Magnetic moments of Fe6NbPb4O16 (C2)

The starting structure is that of Ca4Al6WO16 (I-43m), with Al replaced by Fe, W replaced by Nb, and Ca replaced by Pb.

Method
VASP relaxed the atoms and the lattice in PBE+U, with PBE PAW potentials (O, Fe_pv, Nb_pv, Pb_d), a 520 eV cutoff, Gaussian smearing of 0.05 eV, U = 5.3 eV on Fe d and 3×3×3 k-points along the computed cell's own vectors. r2SCAN was run once at that geometry, with no U, from the same starting spins. The spins are collinear and spin–orbit coupling is left out, so no moment has an orbital part. An atom's moment is the part within a sphere round it, so the atoms' moments needn't add up to the cell's. In a test, such moments on V to Ni lay typically 0.2 to 0.4 μB from measured ordered moments. In a test, a search of spin orders like the one below ended with antiparallel spins for three in four known antiferromagnets, and with parallel ones for seven in eight ferromagnets.

Computing times, on virtual CPUs of a shared server
Method | k-points | Work | Runs | Total CPU time
PBE+U (VASP) | 3×3×3 | 1 cell of 27 atoms, relaxed | 29 | 16 h
r2SCAN (VASP) | 3×3×3 | 1 cell of 27 atoms, fixed geometry | 1 | 2.9 h
A total includes any relaxation, mostly from another method's geometry, and further runs for band edges, spin states, other properties or references, whose cells and meshes can differ.

In a metal, r2SCAN tends to overstate moments. The PBE+U formation energy is against the pure elements, each relaxed by the same method but with no U on Fe. It includes the fitted corrections of Wang et al. (2021) that the Materials Project uses: −0.687 eV for each O and −2.256 eV for each Fe. In a test on known compounds, such values lay typically 0.05 eV per atom from measured enthalpies, and over 0.18 in one case of ten. It doesn't show whether the crystal is stable against other compounds.

Structure
The crystal is monoclinic (C2). Its 27-atom cell in POSCAR format:
Fe6NbPb4O16
1.0
-5.0433 5.062 5.0463
5.0433 -5.0032 4.9875
5.0433 5.0032 -4.9875
O Fe Nb Pb
16 6 1 4
Direct
0.6811 0.2927 0.3076
0.597 0.5985 0.311
0.6551 0.3298 0.6502
0.7026 0.9932 0.4027
0.6691 0.3499 0.0005
0.2974 0.7 0.2906
0.3449 0.9951 0.6747
0.9847 0.6762 0.3653
0.0153 0.3806 0.6915
0.403 0.714 0.0015
0.3309 0.3314 0.6808
0.7856 0.7865 0.7922
0.0063 0.0053 0.2227
0.2144 0.0066 0.0009
0.9937 0.2164 0.999
0.3189 0.6265 0.6117
0.5 0.2469 0.7469
0.7619 0.2436 0.5066
0.7381 0.4878 0.2504
0.2619 0.5123 0.7496
0.2381 0.7446 0.4817
0.5 0.7496 0.2496
0 0.0043 0.0043
0.0163 0.005 0.4856
0.9837 0.4693 0.9887
0.533 0.5249 0.5418
0.467 0.0087 0.9918

Spin moments in μB, in the same order of atoms:
PBE+U: 0.05 −0.09 0.24 0.00 0.04 0.00 0.24 0.00 0.00 −0.09 0.04 0.02 0.01 0.02 0.01 0.05 4.19 4.15 −4.12 −4.12 4.15 −4.16 0.01 0.00 0.00 0.06 0.06
r2SCAN: 0.01 −0.23 0.24 0.01 0.02 0.01 0.24 0.00 0.00 −0.23 0.02 0.00 0.00 0.00 0.00 0.01 3.76 3.81 −3.80 −3.80 3.81 −3.79 0.00 0.00 0.00 0.00 0.00

Results
Net spin moment of the 27-atom cell: PBE+U gives 0.83 μB, r2SCAN gives 0.05 μB
Formation energy: PBE+U gives −1.723 eV/atom
Volume: PBE+U gives 18.86 Å³ per atom

In PBE+U the state given has antiparallel spins that don't cancel, and no gap or one of under 0.1 eV. Its spins started with sizes of 5 μB on Fe. The crystal was first relaxed from a start with parallel spins, and two other patterns of signs were then tried at that geometry. The lower lay 131 meV per atom of Fe below the first state, so it was relaxed in its turn and is the one given. The first had parallel spins, with a net moment of 29.00 μB for this cell. An order that wasn't tried may lie lower. The relaxation kept the symmetry of the atoms and their starting spins. Any distortions of under 0.02 Å were then averaged out. The crystal started in the space group I-43m and ended in C2. That change may belong to this one state at 0 K, and need not be seen in a sample. r2SCAN reached another spin state than PBE+U did.